Relaxed structures: In3PAsSb

In In3PAsSb, a fraction x of the P atoms was replaced by N. Every composition used one cell of 12 atoms with 2 of these sites, and the atoms and the lattice relaxed.

In3PAsSb (P1), relaxed in PBE (VASP):
12
Lattice="2.6684 4.419 -5.6629 2.6685 -4.4186 -5.6625 -7.3372 2.2095 0.0004" pbc="T T T"
In -2.019 2.211 -11.145
P -0.65 2.209 -8.945
In -1.186 0 -7.621
Sb -3.991 0.001 -7.092
Sb -3.991 4.42 -7.092
In -4.687 2.211 -5.482
As -0.023 0 -5.205
As -0.023 4.418 -5.205
In -0.799 -2.21 -3.877
In -0.799 2.209 -3.877
P -3.319 2.209 -3.282
In -3.854 0 -1.958

In3NAsSb (P1), relaxed in PBE (VASP):
12
Lattice="2.5213 4.1557 -5.3737 2.5233 -4.1557 -5.3728 -7.0072 2.0796 -0.0333" pbc="T T T"
In -1.848 2.078 -10.337
In 1.471 2.081 -9.04
N -0.654 2.079 -8.5
In -1.052 0.001 -7.495
Sb -3.819 0 -6.783
Sb -3.82 4.156 -6.784
As -0.056 0.002 -4.995
In -4.37 2.078 -4.963
As -0.057 4.158 -4.995
In -1.052 2.081 -3.667
N -3.176 2.079 -3.126
In -3.574 0.001 -2.121
